Crystal record: Sr3Ga3Ge2TaO14 (P321)

The starting structure is a calculated one from the Materials Cloud three-dimensional crystals database, as copied in the data set Massive Atomic Diversity.

Method
Structure relaxed by HSE06 in our DFT code. Relaxed separately: r2SCAN (our DFT code), the machine-learned potential MACE-MPA-0 and r2SCAN+D3(BJ) (our DFT code).

Computing times, on virtual CPUs of a shared AMD EPYC server
Method | k-points | One run
HSE06 (our DFT code) | 3×3×4 | 2 min on 2 CPUs
r2SCAN (our DFT code) | 3×3×4 | 66 s on 1 CPU
r2SCAN+D3(BJ) (our DFT code) | 3×3×4 | 32 s on 1 CPU
TM (VASP) | 3×3×4 | not given
DD-r2SCANH (our DFT code) | 2×2×2 | 52 s on 2 CPUs
MACE-MPA-0 | n/a | under 1 s on 1 CPU
One run is the wall time to compute the 23-atom cell from scratch, at fixed geometry with those k-points, plus any analysis of its bands, orbitals and charges, which differs between methods. One run of DD-r2SCANH (our DFT code) leaves out the run for its permittivity.

Structure
The crystal is trigonal, P321 (No. 150), with a = 8.417 Å, c = 5.119 Å. Its sites are O 2d (2/3, 1/3, 0.197), 6g (0.2175, 0.0913, 0.232), 6g (0.3073, 0.4652, 0.322); Ga 3f (0, 0.7506, 1/2); Ge 2d (1/3, 2/3, 0.469); Sr 3e (0, 0.4234, 0); Ta 1a (0, 0, 0). Sr has 8 O at 2.52 to 2.94 Å; Ta has 6 O at 1.99 Å; Ga has 4 O at 1.83 to 1.87 Å.

Properties
Property | HSE06 | r2SCAN | MACE-MPA-0 | r2SCAN+D3(BJ)
Band gap (eV) | 5.37 | 4.28 | n/a | 4.33
Formation energy (eV/atom) | −2.461 | −2.601 | −2.533 | −2.634
Volume per atom (Å³) | 13.65 | 13.58 | 14.15 | 13.44
Mean static permittivity | n/a | n/a | n/a | 14.1
Bulk modulus (GPa) | n/a | n/a | 86 | n/a
Harmonic-mean electron mass (m_e) | 0.438 | 0.450 | n/a | 0.456
Long-wavelength refractive index | n/a | n/a | n/a | 1.84

The hybrid DD-r2SCANH in our DFT code disagrees on the band gap, giving 6.96 eV.

Stability
At 0 K, PBEsol in our DFT code finds no imaginary vibration at the zone centre.